Pb2CdS2Se (I4/mmm)

The starting structure is that of PbS (Fm-3m), with 1/3 of the Pb replaced by Cd and 1/3 of the S replaced by Se in one ordered arrangement.

Structure relaxed by r2SCAN in our DFT code. Relaxed separately: PBEsol (our DFT code), the machine-learned potential PET-OMat-S and the hybrid HSE06 (our DFT code).

Computing times, on virtual CPUs of a shared Intel Xeon server
Method | k-points | One run
r2SCAN (our DFT code) | 9×9×9 | 71 s on 2 CPUs
r2SCAN (VASP) | 9×9×9 | not given
PBEsol (our DFT code) | 9×9×9 | 74 s on 1 CPU
r2SCAN+rVV10 (our DFT code) | 9×9×9 | 42 s on 1 CPU
HSE06 (our DFT code) | 3×3×3 | 59 s on 1 CPU
PET-OMat-S | n/a | under 1 s on 1 CPU
One run is the wall time to compute the 6-atom cell from scratch, at fixed geometry with those k-points, plus any analysis of its bands, orbitals and charges, which differs between methods. Semilocal runs correct the energies, forces and stresses of HSE06 (our DFT code) for a coarse k-mesh, and a single run's time leaves them out.

The formation energy's elemental references include the S8 molecule. The density of states is a broadened average over interpolated bands, and can be 20% or more from the value at the Fermi level itself.

The crystal is tetragonal (I4/mmm). Its primitive cell in extended XYZ format, in Å:
6
Lattice="0 -4.18 0 -4.18 0 0 2.09 -2.09 -8.7732" pbc="T T T"
S 0 -4.18 -2.679
S -2.09 -2.09 -6.094
Se -2.09 -2.09 0
Cd 0 0 0
Pb -2.09 -2.09 -2.901
Pb 0 -4.18 -5.872

Cd has 2 S at 2.68 and 4 Se at 2.96 Å; Pb has 5 S at 2.96 to 3.19 and 1 Se at 2.90 Å.

Property | Method and value
Formation energy (eV/atom) | r2SCAN gives −0.672, PBEsol gives −0.523, PET-OMat-S gives −0.516, HSE06 gives −0.577
Bulk modulus (GPa) | PBEsol gives 59, PET-OMat-S gives 54
Density of states within 0.4 eV of E_F (states/eV per atom) | PBEsol gives 0.12
Shear modulus (GPa) | PBEsol gives 25, PET-OMat-S gives 24

At 0 K, PBEsol finds no imaginary vibration at the zone centre, though GAM in the program VASP finds it unstable, with imaginary vibration at the zone centre (down to 50i cm⁻¹).